Relaxed structures: ScTaCl8

Biaxial strain was applied to ScTaCl8 in the (001) plane. Positive strain is tensile. Indices refer to the conventional cell of the ordered crystal (P2). The atoms and the rest of the lattice relaxed, so that the only stress is the imposed one.

ScTaCl8 (P2), -1% biaxial strain in the (001) plane, relaxed in PBE+D3(BJ) (doubtful):
{"group": "P2", "cell": {"a": 6.069, "b": 7.22, "c": 6.257, "beta": 106.99}, "sites": [["Cl", "2e", 0.2214, 0.8636, 0.7393], ["Cl", "2e", 0.2281, 0.3997, 0.7271], ["Cl", "2e", 0.2511, 0.6185, 0.2747], ["Cl", "2e", 0.2739, 0.1287, 0.234], ["Sc", "1d", 0.5, 0.3222, 0.5], ["Ta", "1b", 0, 0.6569, 0.5]]}

ScTaCl8 (P2), +1% biaxial strain in the (001) plane, relaxed in PBE+D3(BJ) (doubtful):
{"group": "P2", "cell": {"a": 6.192, "b": 7.366, "c": 6.238, "beta": 107.83}, "sites": [["Cl", "2e", 0.2188, 0.8576, 0.7413], ["Cl", "2e", 0.2313, 0.402, 0.7263], ["Cl", "2e", 0.2449, 0.6167, 0.2743], ["Cl", "2e", 0.2757, 0.1339, 0.2346], ["Sc", "1d", 0.5, 0.3261, 0.5], ["Ta", "1b", 0, 0.6535, 0.5]]}

ScTaCl8 (P2), +2% biaxial strain in the (001) plane, relaxed in PBE+D3(BJ) (doubtful):
{"group": "P2", "cell": {"a": 6.23, "b": 7.439, "c": 6.253, "beta": 108.2}, "sites": [["Cl", "2e", 0.2345, 0.863, 0.277], ["Cl", "2e", 0.2576, 0.1457, 0.7829], ["Cl", "2e", 0.2742, 0.597, 0.7675], ["Cl", "2e", 0.2742, 0.3842, 0.2421], ["Sc", "1d", 0.5, 0.6719, 0.5], ["Ta", "1c", 0.5, 0.3484, 0]]}

ScTaCl8 (P2), +2% biaxial strain in the (001) plane, other dimensions held, relaxed in PBE+D3(BJ) (doubtful):
{"group": "P2", "cell": {"a": 6.253, "b": 7.439, "c": 6.257, "beta": 107.71}, "sites": [["Cl", "2e", 0.2148, 0.8542, 0.741], ["Cl", "2e", 0.2305, 0.403, 0.7244], ["Cl", "2e", 0.244, 0.6157, 0.2757], ["Cl", "2e", 0.2795, 0.1373, 0.2355], ["Sc", "1d", 0.5, 0.328, 0.5], ["Ta", "1b", 0, 0.6515, 0.5]]}
